Relaxed structures: PbO2

The amount of Cd in PbO2 was varied, by putting it in place of one Pb atom in cells of 48, 24 and 12 atoms. In each cell the atoms and the lattice relaxed.

PbO2 (Pnma), relaxed in r2SCAN+rVV10:
{"group": "Pnma", "cell": {"a": 8.034, "b": 3.499, "c": 5.607}, "sites": [["O", "4c", 0.1108, 0.75, 0.8976], ["O", "4c", 0.1333, 0.75, 0.3859], ["Pb", "4c", 0.164, 0.25, 0.1535]]}

Cd substituting for Pb in PbO2 (Pnma), 6.25% Cd, relaxed in r2SCAN:
48
Lattice="-0.0244 7.0337 5.6242 -0.0244 -7.0337 5.6242 8.0582 0 5.5887" pbc="T T T"
O 1.06 -0.962 2.231
Pb 2.705 -0.882 3.65
O 2.929 -2.63 4.954
O 2.925 0.879 4.95
O 0.873 -4.352 5.059
O 0.874 -0.877 5.066
O 0.874 2.636 5.066
O 7.106 0.879 6.137
O 5.112 -0.891 6.237
O 5.112 2.649 6.237
Cd 1.229 -6.154 6.529
Pb 1.3 -2.64 6.489
Pb 1.3 0.879 6.476
Pb 1.3 4.399 6.489
Pb 5.329 -2.639 7.54
Pb 5.33 0.879 7.539
Pb 5.329 4.397 7.54
O 3.136 -2.608 7.832
O 1.066 -0.866 7.798
O 3.14 0.879 7.793
O 1.066 2.624 7.798
O 3.136 4.366 7.832
O 3.111 -6.154 7.856
O 1.036 -4.313 7.855
O 4.894 -4.385 8.989
O 4.913 -0.878 8.986
O 6.96 0.879 9.049
O 4.913 2.637 8.986
O 4.894 6.144 8.989
O 6.95 -2.643 9.054
O 6.95 4.402 9.054
Pb 2.681 -4.394 9.274
Pb 2.69 -0.867 9.297
Pb 2.69 2.625 9.297
Pb 6.731 -4.404 10.361
Pb 6.717 -0.874 10.361
Pb 6.717 2.633 10.361
Pb 6.731 6.162 10.361
O 2.92 0.879 10.527
O 2.904 -2.645 10.578
O 0.849 -0.923 10.683
O 7.128 -2.62 11.795
O 7.134 0.879 11.79
O 7.128 4.378 11.795
O 5.075 -0.873 11.866
O 5.075 2.631 11.866
Pb 5.288 0.879 13.165
O 6.915 0.879 14.655

Cd substituting for Pb in PbO2 (Pnma), 6.25% Cd, relaxed in PBEsol:
48
Lattice="-0.0219 7.0101 5.6281 -0.0219 -7.0101 5.6281 8.1057 0 5.5962" pbc="T T T"
O 1.058 -0.936 2.224
Pb 2.72 -0.876 3.645
O 2.952 -2.622 4.967
O 2.956 0.876 4.966
O 0.886 -4.355 5.065
O 0.884 -0.875 5.065
O 0.884 2.627 5.065
O 7.144 0.876 6.147
O 5.126 -0.889 6.239
O 5.126 2.642 6.239
Cd 1.235 -6.134 6.514
Pb 1.31 -2.635 6.492
Pb 1.31 0.876 6.476
Pb 1.31 4.388 6.492
Pb 5.365 -2.629 7.555
Pb 5.364 0.876 7.551
Pb 5.365 4.382 7.555
O 3.149 -2.604 7.843
O 1.062 -0.864 7.81
O 3.156 0.876 7.807
O 1.062 2.617 7.81
O 3.149 4.356 7.843
O 3.135 -6.134 7.861
O 1.036 -4.322 7.853
O 4.932 -4.364 9.003
O 4.946 -0.878 8.998
O 4.946 2.631 8.998
O 4.932 6.117 9.003
O 7.015 -2.631 9.053
O 7.011 0.876 9.051
O 7.015 4.384 9.053
Pb 2.698 -4.382 9.273
Pb 2.709 -0.862 9.3
Pb 2.709 2.615 9.3
Pb 6.77 -4.388 10.375
Pb 6.759 -0.872 10.375
Pb 6.759 2.624 10.375
Pb 6.77 6.141 10.375
O 2.93 -2.635 10.595
O 2.952 0.876 10.555
O 0.864 -0.902 10.693
O 7.174 -2.618 11.803
O 7.177 0.876 11.802
O 7.174 4.371 11.803
O 5.1 -0.874 11.871
O 5.1 2.626 11.871
Pb 5.322 0.876 13.185
O 6.973 0.876 14.66

Cd substituting for Pb in PbO2 (Pnma), 6.25% Cd, relaxed in r2SCAN+rVV10:
48
Lattice="-0.0259 7.0078 5.5945 -0.0259 -7.0078 5.5945 8.0001 0 5.5568" pbc="T T T"
O 1.025 -0.96 2.251
Pb 2.688 -0.879 3.654
O 2.925 0.876 4.947
O 2.932 -2.618 4.955
O 0.877 -4.337 5.05
O 0.874 -0.873 5.054
O 0.874 2.625 5.054
O 7.056 0.876 6.089
O 5.056 -0.883 6.173
O 5.056 2.635 6.173
Cd 1.208 -6.132 6.528
Pb 1.284 -2.63 6.477
Pb 1.283 0.876 6.465
Pb 1.284 4.382 6.477
Pb 5.283 -2.629 7.472
Pb 5.286 0.876 7.475
Pb 5.283 4.381 7.472
O 3.07 -6.132 7.822
O 0.999 -4.296 7.845
O 3.103 -2.6 7.805
O 1.035 -0.863 7.785
O 3.108 0.876 7.768
O 1.035 2.615 7.785
O 3.103 4.352 7.805
O 4.865 -4.373 8.923
O 4.883 -0.878 8.92
O 4.883 2.63 8.92
O 4.865 6.125 8.923
O 6.921 -2.634 8.974
O 6.929 0.876 8.973
O 6.921 4.386 8.974
Pb 2.662 -4.377 9.248
Pb 2.673 -0.863 9.275
Pb 2.673 2.614 9.275
Pb 6.69 -4.388 10.279
Pb 6.67 -0.871 10.28
Pb 6.67 2.623 10.28
Pb 6.69 6.14 10.279
O 2.906 -2.638 10.55
O 2.928 0.876 10.503
O 0.851 -0.919 10.645
O 7.066 -2.61 11.713
O 7.071 0.876 11.712
O 7.066 4.361 11.713
O 5.011 -0.87 11.772
O 5.011 2.622 11.772
Pb 5.24 0.876 13.069
O 6.887 0.876 14.549

Cd substituting for Pb in PbO2 (Pnma), 6.25% Cd, relaxed in HSE06:
48
Lattice="-0.0602 7.0219 5.5994 -0.0602 -7.0219 5.5994 7.9509 0 5.5122" pbc="T T T"
O 1.073 -0.978 2.207
Pb 2.664 -0.908 3.629
O 2.805 0.878 4.835
O 2.899 -2.623 4.88
O 0.819 -4.256 5.033
O 0.822 -0.891 5.035
O 0.822 2.647 5.035
O 7.171 0.878 6.106
O 5.138 -0.813 6.193
O 5.138 2.568 6.193
Pb 1.258 -2.623 6.415
Pb 1.254 0.878 6.421
Pb 1.258 4.378 6.415
Cd 1.168 -6.144 6.658
Pb 5.22 -2.632 7.451
Pb 5.212 0.878 7.532
Pb 5.22 4.388 7.451
O 2.949 -6.144 7.729
O 3.088 -2.609 7.744
O 1.04 -0.89 7.727
O 3.044 0.878 7.705
O 1.04 2.645 7.727
O 3.088 4.365 7.744
O 1.013 -4.289 7.806
O 4.762 -4.472 8.898
O 4.785 -0.857 8.915
O 4.785 2.612 8.915
O 4.762 6.227 8.898
O 6.734 -2.646 8.989
O 6.819 0.878 9.003
O 6.734 4.402 8.989
Pb 2.604 -4.359 9.228
Pb 2.581 -0.856 9.25
Pb 2.581 2.611 9.25
Pb 6.642 -4.389 10.272
Pb 6.571 -0.876 10.289
Pb 6.571 2.631 10.289
Pb 6.642 6.145 10.272
O 2.718 0.878 10.432
O 2.838 -2.643 10.48
O 0.758 -1.01 10.632
O 6.957 -2.588 11.701
O 7.018 0.878 11.705
O 6.957 4.344 11.701
O 4.967 -0.841 11.801
O 4.967 2.597 11.801
Pb 5.195 0.878 13.08
O 6.783 0.878 14.603

Cd substituting for Pb in PbO2 (Pnma), 6.25% Cd, relaxed in HSE12s:
48
Lattice="-0.0536 7.0213 5.5519 -0.0536 -7.0213 5.5519 7.8506 0 5.4741" pbc="T T T"
O 1.089 -0.976 2.167
Pb 2.634 -0.913 3.616
O 2.877 -2.619 4.846
O 2.745 0.878 4.794
O 0.8 -4.199 4.962
O 0.811 -0.905 4.983
O 0.811 2.66 4.983
O 7.097 0.878 6.056
O 5.087 -0.812 6.155
O 5.087 2.567 6.155
Pb 1.248 -2.617 6.359
Pb 1.248 0.878 6.377
Pb 1.248 4.372 6.359
Cd 1.177 -6.144 6.618
Pb 5.157 -2.635 7.377
Pb 5.157 4.39 7.377
Pb 5.154 0.878 7.47
O 1.059 -0.901 7.649
O 3.007 0.878 7.649
O 1.059 2.657 7.649
O 2.921 -6.144 7.672
O 1.035 -4.29 7.719
O 3.069 -2.621 7.687
O 3.069 4.376 7.687
O 4.703 -4.499 8.835
O 4.703 6.255 8.835
O 6.609 -2.647 8.931
O 4.717 -0.835 8.854
O 6.732 0.878 8.939
O 4.717 2.59 8.854
O 6.609 4.402 8.931
Pb 2.581 -4.353 9.168
Pb 2.555 -0.86 9.186
Pb 2.555 2.616 9.186
Pb 6.56 -4.393 10.189
Pb 6.49 -0.875 10.201
Pb 6.49 2.63 10.201
Pb 6.56 6.148 10.189
O 2.623 0.878 10.348
O 2.823 -2.647 10.398
O 0.747 -1.067 10.514
O 6.868 -2.579 11.614
O 6.961 0.878 11.614
O 6.868 4.335 11.614
O 4.928 -0.823 11.715
O 4.928 2.579 11.715
Pb 5.158 0.878 12.977
O 6.717 0.878 14.492

Cd substituting for Pb in PbO2 (Pnma), 12.5% Cd, relaxed in r2SCAN:
24
Lattice="-0.0509 3.5195 5.6019 -0.0509 -3.5195 5.6019 8.0834 0 -0.0743" pbc="T T T"
Pb 5.31 0.88 1.849
O 3.121 0.88 2.23
O 1.05 -0.956 2.26
O 4.928 -0.883 3.304
O 6.958 0.88 3.347
Pb 2.714 -0.892 3.668
Pb 6.746 -0.882 4.657
Pb 6.746 2.642 4.657
O 2.936 -2.64 4.89
O 2.93 0.88 4.946
O 0.862 -0.835 5.071
O 0.862 2.594 5.071
O 7.069 -2.64 6.051
O 7.1 0.88 6.087
O 5.066 -0.887 6.153
O 5.066 2.646 6.153
Cd 1.186 -2.64 6.534
Pb 1.259 0.88 6.482
Pb 5.282 0.88 7.437
O 3.123 0.88 7.743
O 0.999 -0.803 7.862
O 4.877 -0.877 8.906
O 6.927 0.88 8.924
Pb 2.663 -0.868 9.27

Cd substituting for Pb in PbO2 (Pnma), 12.5% Cd, relaxed in PBEsol:
24
Lattice="-0.0377 3.5049 5.6032 -0.0377 -3.5049 5.6032 8.1293 0 -0.0549" pbc="T T T"
Pb 5.343 0.876 1.867
O 3.144 0.876 2.238
O 1.051 -0.93 2.259
O 4.97 -0.886 3.315
O 7.016 0.876 3.361
Pb 2.736 -0.888 3.666
Pb 6.798 -0.88 4.678
Pb 6.798 2.633 4.678
O 2.971 -2.629 4.918
O 2.958 0.876 4.968
O 0.885 -0.849 5.075
O 0.885 2.601 5.075
O 7.12 -2.629 6.081
O 7.162 0.876 6.11
O 5.095 -0.876 6.153
O 5.095 2.629 6.153
Cd 1.205 -2.629 6.525
Pb 1.28 0.876 6.491
Pb 5.333 0.876 7.461
O 3.147 0.876 7.763
O 1.013 -0.822 7.862
O 4.932 -0.866 8.918
O 7.011 0.876 8.934
Pb 2.698 -0.864 9.269

Cd substituting for Pb in PbO2 (Pnma), 12.5% Cd, relaxed in r2SCAN+rVV10:
24
Lattice="-0.0564 3.5087 5.5662 -0.0564 -3.5087 5.5662 8.0169 0 -0.0823" pbc="T T T"
Pb 5.25 0.877 1.795
O 3.07 0.877 2.226
O 1.009 -0.957 2.289
O 4.893 -0.877 3.249
O 6.925 0.877 3.279
Pb 2.696 -0.892 3.679
Pb 6.7 -0.877 4.586
Pb 6.7 2.632 4.586
O 2.941 -2.632 4.896
O 2.937 0.877 4.943
O 0.863 -0.832 5.065
O 0.863 2.587 5.065
O 7.002 -2.632 5.984
O 7.023 0.877 6.022
O 4.994 -0.887 6.065
O 4.994 2.641 6.065
Cd 1.15 -2.632 6.541
Pb 1.234 0.877 6.468
Pb 5.216 0.877 7.347
O 3.076 0.877 7.711
O 0.953 -0.797 7.855
O 4.836 -0.878 8.815
O 6.881 0.877 8.825
Pb 2.64 -0.862 9.245

Cd substituting for Pb in PbO2 (Pnma), 12.5% Cd, relaxed in HSE06:
24
Lattice="-0.1012 3.5346 5.6033 -0.1012 -3.5346 5.6033 7.9375 0 -0.1482" pbc="T T T"
Pb 5.222 0.884 1.835
O 2.937 0.884 2.149
O 1.048 -0.998 2.208
O 4.759 -0.792 3.239
O 6.832 0.884 3.296
Pb 2.601 -0.918 3.68
Pb 6.585 -0.867 4.597
Pb 6.585 2.634 4.597
O 2.801 -2.651 4.833
O 2.861 0.884 4.847
O 0.781 -0.795 5.056
O 0.781 2.562 5.056
O 7.031 -2.651 6.016
O 6.876 0.884 6.036
O 4.998 -0.967 6.125
O 4.998 2.734 6.125
Pb 1.224 0.884 6.395
Cd 1.074 -2.651 6.694
Pb 5.113 0.884 7.358
O 3.039 0.884 7.677
O 0.946 -0.77 7.811
O 4.658 -0.975 8.842
O 6.573 0.884 8.949
Pb 2.5 -0.849 9.283

Cd substituting for Pb in PbO2 (Pnma), 12.5% Cd, relaxed in HSE12s:
24
Lattice="-0.0939 3.5281 5.5514 -0.0939 -3.5281 5.5514 7.8534 0 -0.1378" pbc="T T T"
Pb 5.178 0.882 1.81
O 2.918 0.882 2.131
O 1.067 -0.994 2.183
O 4.707 -0.778 3.211
O 6.752 0.882 3.275
Pb 2.583 -0.918 3.667
Pb 6.52 -0.865 4.554
Pb 6.52 2.629 4.554
O 2.752 -2.646 4.8
O 2.831 0.882 4.809
O 0.768 -0.773 5.002
O 0.768 2.537 5.002
O 6.965 -2.646 5.966
O 6.807 0.882 5.995
O 4.96 -0.965 6.071
O 4.96 2.729 6.071
Pb 1.213 0.882 6.341
Cd 1.074 -2.646 6.648
Pb 5.064 0.882 7.279
O 3.02 0.882 7.617
O 0.973 -0.77 7.734
O 4.613 -0.986 8.762
O 6.484 0.882 8.879
Pb 2.489 -0.846 9.218

Cd substituting for Pb in PbO2 (Pnma), 25% Cd, relaxed in r2SCAN:
12
Lattice="0 3.5222 0 -0.0821 0 5.5109 8.0747 0 -0.1159" pbc="T T T"
O 7.076 0.881 0.331
O 5.083 2.642 0.388
Cd 1.157 0.881 1.026
Pb 5.234 0.881 1.665
O 3.097 0.881 2.176
O 1.005 2.642 2.4
O 6.968 0.881 3.117
O 4.937 2.642 3.133
Pb 2.758 2.642 3.699
Pb 6.786 2.642 4.437
O 2.979 0.881 4.898
O 0.876 2.642 5.099

Cd substituting for Pb in PbO2 (Pnma), 25% Cd, relaxed in PBEsol:
12
Lattice="0 3.513 0 -0.0818 0 5.5152 8.0698 0 -0.1157" pbc="T T T"
O 7.073 0.878 0.331
O 5.062 2.635 0.359
Cd 1.152 0.878 1.038
Pb 5.225 0.878 1.659
O 3.081 0.878 2.188
O 0.984 2.635 2.401
O 6.988 0.878 3.108
O 4.944 2.635 3.119
Pb 2.751 2.635 3.702
Pb 6.793 2.635 4.435
O 2.983 0.878 4.923
O 0.893 2.635 5.134

Cd substituting for Pb in PbO2 (Pnma), 25% Cd, relaxed in r2SCAN+rVV10:
12
Lattice="0 3.5309 0 -0.0913 0 5.4637 7.9584 0 -0.1302" pbc="T T T"
O 6.96 0.883 0.255
O 4.99 2.648 0.317
Cd 1.101 0.883 1.087
Pb 5.117 0.883 1.573
O 3.02 0.883 2.193
O 0.954 2.648 2.456
O 6.882 0.883 3.006
O 4.872 2.648 3.05
Pb 2.735 2.648 3.727
Pb 6.722 2.648 4.316
O 2.975 0.883 4.905
O 0.876 2.648 5.115
